Relaxed structures: Ti6CuTeSe

In Ti6CuTeSe, every Ti atom was replaced by V, Sn or Hf. Each began in the structure of Ti6CuTeSe, and the atoms and the lattice relaxed within its symmetry.

V6CuTeSe (P-6), relaxed in PBEsol:
{"group": "P-6", "cell": {"a": 6.67, "c": 3.333}, "sites": [["Cu", "1a", 0, 0, 0], ["Se", "1d", "1/3", "2/3", 0.5], ["Te", "1f", "2/3", "1/3", 0.5], ["V", "3j", 0.0471, 0.4069, 0], ["V", "3k", 0.0119, 0.7546, 0.5]]}

V6CuTeSe (P-6), relaxed in r2SCAN+SOC:
{"group": "P-6", "cell": {"a": 6.712, "c": 3.372}, "sites": [["Cu", "1a", 0, 0, 0], ["Se", "1d", "1/3", "2/3", 0.5], ["Te", "1f", "2/3", "1/3", 0.5], ["V", "3j", 0.048, 0.4064, 0], ["V", "3k", 0.0137, 0.7566, 0.5]]}

V6CuTeSe (P-6), relaxed in HSE06:
{"group": "P-6", "cell": {"a": 6.711, "c": 3.314}, "sites": [["Cu", "1a", 0, 0, 0], ["Se", "1d", "1/3", "2/3", 0.5], ["Te", "1f", "2/3", "1/3", 0.5], ["V", "3j", 0.0496, 0.4049, 0], ["V", "3k", 0.0161, 0.7535, 0.5]]}

Sn6CuTeSe (P-6), unstable to distortion according to a learned potential, relaxed in PBEsol:
{"group": "P-6", "cell": {"a": 8.092, "c": 3.989}, "sites": [["Cu", "1a", 0, 0, 0], ["Se", "1d", "1/3", "2/3", 0.5], ["Sn", "3j", 0.0174, 0.3883, 0], ["Sn", "3k", 0.0004, 0.7688, 0.5], ["Te", "1f", "2/3", "1/3", 0.5]]}

Sn6CuTeSe (P-6), unstable to distortion according to a learned potential, relaxed in r2SCAN+SOC:
{"group": "P-6", "cell": {"a": 8.199, "c": 4.086}, "sites": [["Cu", "1a", 0, 0, 0], ["Se", "1d", "1/3", "2/3", 0.5], ["Sn", "3j", 0.0222, 0.3799, 0], ["Sn", "3k", 0.2273, 0.224, 0.5], ["Te", "1f", "2/3", "1/3", 0.5]]}

Sn6CuTeSe (P-6), unstable to distortion according to a learned potential, relaxed in HSE06:
{"group": "P-6", "cell": {"a": 8.165, "c": 4.069}, "sites": [["Cu", "1a", 0, 0, 0], ["Se", "1d", "1/3", "2/3", 0.5], ["Sn", "3j", 0.0183, 0.3891, 0], ["Sn", "3k", 0.2281, 0.228, 0.5], ["Te", "1f", "2/3", "1/3", 0.5]]}

Hf6CuTeSe (P-6), relaxed in PBEsol:
{"group": "P-6", "cell": {"a": 7.408, "c": 3.655}, "sites": [["Cu", "1a", 0, 0, 0], ["Hf", "3j", 0.0163, 0.4183, 0], ["Hf", "3k", 0.0063, 0.7583, 0.5], ["Se", "1d", "1/3", "2/3", 0.5], ["Te", "1f", "2/3", "1/3", 0.5]]}

Hf6CuTeSe (P-6), relaxed in r2SCAN+SOC:
{"group": "P-6", "cell": {"a": 7.451, "c": 3.692}, "sites": [["Cu", "1a", 0, 0, 0], ["Hf", "3j", 0.0153, 0.4179, 0], ["Hf", "3k", 0.0059, 0.7593, 0.5], ["Se", "1d", "1/3", "2/3", 0.5], ["Te", "1f", "2/3", "1/3", 0.5]]}

Hf6CuTeSe (P-6), relaxed in HSE06:
{"group": "P-6", "cell": {"a": 7.457, "c": 3.712}, "sites": [["Cu", "1a", 0, 0, 0], ["Hf", "3j", 0.0144, 0.4184, 0], ["Hf", "3k", 0.0059, 0.7597, 0.5], ["Se", "1d", "1/3", "2/3", 0.5], ["Te", "1f", "2/3", "1/3", 0.5]]}

V6CuTeSe (P-6), held on the lattice of Ti6CuTeSe, relaxed in r2SCAN:
{"group": "P-6", "cell": {"a": 6.982, "c": 3.551}, "sites": [["Cu", "1a", 0, 0, 0], ["Se", "1d", "1/3", "2/3", 0.5], ["Te", "1f", "2/3", "1/3", 0.5], ["V", "3j", 0.0616, 0.4024, 0], ["V", "3k", 0.0185, 0.7619, 0.5]]}

V6CuTeSe (P-6), held on the lattice of Ti6CuTeSe, relaxed in PBEsol:
{"group": "P-6", "cell": {"a": 6.942, "c": 3.494}, "sites": [["Cu", "1a", 0, 0, 0], ["Se", "1d", "1/3", "2/3", 0.5], ["Te", "1f", "2/3", "1/3", 0.5], ["V", "3j", 0.0597, 0.405, 0], ["V", "3k", 0.0157, 0.7583, 0.5]]}

V6CuTeSe (P-6), held on the lattice of Ti6CuTeSe, relaxed in r2SCAN+SOC:
{"group": "P-6", "cell": {"a": 6.985, "c": 3.547}, "sites": [["Cu", "1a", 0, 0, 0], ["Se", "1d", "1/3", "2/3", 0.5], ["Te", "1f", "2/3", "1/3", 0.5], ["V", "3j", 0.0619, 0.4027, 0], ["V", "3k", 0.0192, 0.7621, 0.5]]}

V6CuTeSe (P-6), held on the lattice of Ti6CuTeSe, relaxed in HSE06:
{"group": "P-6", "cell": {"a": 6.941, "c": 3.548}, "sites": [["Cu", "1a", 0, 0, 0], ["Se", "1d", "1/3", "2/3", 0.5], ["Te", "1f", "2/3", "1/3", 0.5], ["V", "3j", 0.063, 0.404, 0], ["V", "3k", 0.0262, 0.7639, 0.5]]}
